Relaxed structures: SnO2

The crystal structure of SnO2 was changed from Pbcn to rutile, anatase or fluorite. The composition was held, and the atoms and the lattice relaxed within each structure's symmetry.

SnO2 (Pbcn), relaxed in HSE06 (VASP):
{"group": "Pbcn", "cell": {"a": 4.726, "b": 5.742, "c": 5.232}, "sites": [["O", "8d", 0.2289, 0.1088, 0.0794], ["Sn", "4c", 0, 0.1648, 0.75]]}

SnO2 (Pbcn), relaxed in MS-B86bl (VASP):
{"group": "Pbcn", "cell": {"a": 4.755, "b": 5.81, "c": 5.306}, "sites": [["O", "8d", 0.2299, 0.109, 0.0792], ["Sn", "4c", 0, 0.1615, 0.75]]}

SnO2 (P42/mnm), relaxed in HSE06 (VASP):
{"group": "P4_2/mnm", "cell": {"a": 4.759, "c": 3.193}, "sites": [["O", "4f", 0.1939, 0.8061, 0.5], ["Sn", "2a", 0, 0, 0]]}

SnO2 (P42/mnm), relaxed in MS-B86bl (VASP):
{"group": "P4_2/mnm", "cell": {"a": 4.807, "c": 3.223}, "sites": [["O", "4f", 0.1939, 0.8061, 0.5], ["Sn", "2a", 0, 0, 0]]}

SnO2 (I41/amd), relaxed in HSE06 (VASP):
{"group": "I4_1/amd", "origin": 2, "cell": {"a": 3.991, "c": 10.223}, "sites": [["O", "8e", 0, 0.25, 0.078], ["Sn", "4a", 0, 0.25, 0.875]]}

SnO2 (I41/amd), relaxed in PBEsol (GPAW):
{"group": "I4_1/amd", "origin": 2, "cell": {"a": 4.005, "c": 10.224}, "sites": [["O", "8e", 0, 0.25, 0.0781], ["Sn", "4a", 0, 0.25, 0.875]]}

SnO2 (I41/amd), relaxed in MS-B86bl (VASP):
{"group": "I4_1/amd", "origin": 2, "cell": {"a": 4.041, "c": 10.297}, "sites": [["O", "8e", 0, 0.25, 0.0781], ["Sn", "4a", 0, 0.25, 0.875]]}

SnO2 (Fm-3m), unstable to distortion according to a learned potential, relaxed in HSE06 (VASP):
{"group": "Fm-3m", "cell": {"a": 5.054}, "sites": [["O", "8c", 0.25, 0.25, 0.25], ["Sn", "4a", 0, 0, 0]]}

SnO2 (Fm-3m), unstable to distortion according to a learned potential, relaxed in MS-B86bl (VASP):
{"group": "Fm-3m", "cell": {"a": 5.108}, "sites": [["O", "8c", 0.25, 0.25, 0.25], ["Sn", "4a", 0, 0, 0]]}
